Computed properties of BeCd3Zn6S10 (Pm)

BeCd3Zn6S10 was built from Hg2Zn3S5 (R3m; itself made from ZnS by substitution) by replacing 75% of the Hg by Cd in an ordered pattern, then replacing Hg by Be.

How was it computed?
HSE06: hybrid DFT (VASP), gave the structure
r2SCAN: meta-GGA DFT (VASP), relaxed for itself

Computing times, on virtual CPUs of a shared Intel Xeon server
Method | k-points | One run
HSE06 (VASP) | 4×3×1 | 8.4 min on 16 CPUs
r2SCAN (VASP) | 5×3×1 | 7.9 min on 2 CPUs
OFR2 (VASP) | 5×3×1 | 2.8 min on 2 CPUs
LAK (VASP) | 5×3×1 | 13 min on 2 CPUs
revPBE0 (VASP) | 3×2×1 | 3.7 min on 8 CPUs
One run is the wall time to compute the 20-atom cell from scratch, at fixed geometry with those k-points, plus any analysis of its bands, orbitals and charges, which differs between methods. Semilocal runs correct the energies, forces and stresses of HSE06 (VASP) for a coarse k-mesh, and a single run's time leaves them out.

The formation energy's elemental references include the S8 molecule. The HSE06 k-mesh is coarse, which can put its gap about 0.05 eV off.

What does the calculation predict?
Method | Band gap (eV) | Formation energy (eV/atom) | Volume per atom (Å³)
HSE06 | 2.73 | −0.864 | 20.87
r2SCAN | 2.11 | −0.909 | 20.61

In HSE06 the gap is direct; the valence edge is mainly S p; the conduction edge is mainly S s and Zn s. revPBE0 typically makes a semiconductor's gap 0.6 eV too wide. The hybrid revPBE0 in the program VASP disagrees on the band gap, giving 3.52 eV.

What is known of its stability?
At 0 K, the machine-learned potential PET-MAD-S 1.6+D3(BJ) finds no imaginary vibration in a supercell of 80 atoms.

Where are the atoms?
The crystal is monoclinic (Pm). Its primitive cell in extended XYZ format, in Å:
20
Lattice="0 -3.8709 0 -6.7561 0 -0.0115 2.2246 0 -15.9572" pbc="T T T"
S 0.011 0 -15.204
S -3.377 -1.935 -15.352
S -4.497 0 -12.157
S -1.161 -1.935 -12.161
S 1.066 -1.935 -8.596
S -2.257 0 -8.51
S -4.539 0 -5.63
S -1.144 -1.935 -5.295
S -0.242 0 -2.477
S -3.116 -1.935 -2.355
Zn 0.006 0 -12.871
Zn -3.398 -1.935 -12.984
Zn -5.703 -1.935 -6.271
Zn -2.243 0 -6.157
Zn -0.021 0 -0.129
Zn -3.302 -1.935 -0.026
Cd -4.496 0 -9.604
Cd -1.181 -1.935 -9.643
Cd -4.543 0 -3.126
Be -1.164 -1.935 -3.159